Monoclinic CrMn2Br6 from first principles

CrMn2Br6 was derived from CrMn2I6 (C2/m) by replacing I by Br.

How was it computed?
r2SCAN+rVV10: meta-GGA DFT (VASP), gave the structure
HSE06: hybrid DFT (Quantum ESPRESSO), at the r2SCAN+rVV10 geometry
rev-vdW-DF2: plane-wave DFT (VASP), relaxed for itself
B1WC: hybrid DFT (VASP), at the r2SCAN+rVV10 geometry

Computing times, on virtual CPUs of a shared Intel Xeon server
Method | k-points | One run
r2SCAN+rVV10 (VASP) | 8×8×2 | not given
rev-vdW-DF2 (VASP) | 8×8×2 | not given
B1WC (VASP) | 4×4×1 | not given
HSE06 (Quantum ESPRESSO) | 4×4×1 | 12 min on 16 CPUs
PBEsol+DMFT (w2dynamics) | 10×10×2 | not given
One run is the wall time to compute the 9-atom cell from scratch, at fixed geometry with those k-points, plus any analysis of its bands, orbitals and charges, which differs between methods. DMFT's k-points and times are for primitive cells, which can have fewer atoms, and one run covers its bands and all the iterations of its loop.

The formation energy's elemental references include the Br2 molecule and antiferromagnetic fcc Mn. B1WC is a global hybrid on the Wu-Cohen GGA, made for ferroelectric oxides. The spins were started parallel, and another order may lie lower.

Where are the atoms?
The crystal is monoclinic (C2/m). Its primitive cell in extended XYZ format, in Å:
9
Lattice="-1.8804 -3.3836 -0.0077 1.8804 -3.3836 -0.0077 0 0.6285 18.7858" pbc="T T T"
Cr 0 0 0
Mn 0 -1.897 12.522
Mn 0 -4.242 6.249
Br 0 0.347 14.044
Br 0 -6.486 4.726
Br 0 -1.995 7.771
Br 0 -4.143 11
Br 0 -1.879 17.268
Br 0 -4.26 1.502

Mn has 6 Br at 2.67 to 2.71 Å; Cr has 6 Br at 2.57 to 2.93 Å.

What does the calculation predict?
Property | r2SCAN+rVV10 | HSE06 | rev-vdW-DF2 | B1WC
Band gap (eV) | 0.66 | 2.29 | 0.00 | 2.25
Formation energy (eV/atom) | −1.346 | n/a | −0.899 | n/a
Spin moment per atom (μB) | 1.56 | 1.56 | 1.55 | 1.56
Volume per atom (Å³) | 26.56 | n/a | 26.33 | n/a
Harmonic-mean hole mass (m_e) | 3.43 | n/a | n/a | n/a

In r2SCAN+rVV10 the valence edge is mainly Cr d; the conduction edge is mainly Cr d. OFR2 in the program VASP has no result, as it failed a test of convergence. Dynamical mean-field theory (PBEsol+DMFT in w2dynamics; U = 5.7 eV and J = 0.7 eV on Cr d; U = 6.8 eV and J = 0.76 eV on Mn d; a static U of 3 eV on Br p) describes the paramagnet at 600 K. Such results depend on U and J, and a gap is typically 0.6 eV off. The paramagnet is an insulator, whose states are 55% Cr and Mn d just below the gap and 75% just above. It has a gap of about 1.6 eV and unscreened d moments of up to 4.9 μB.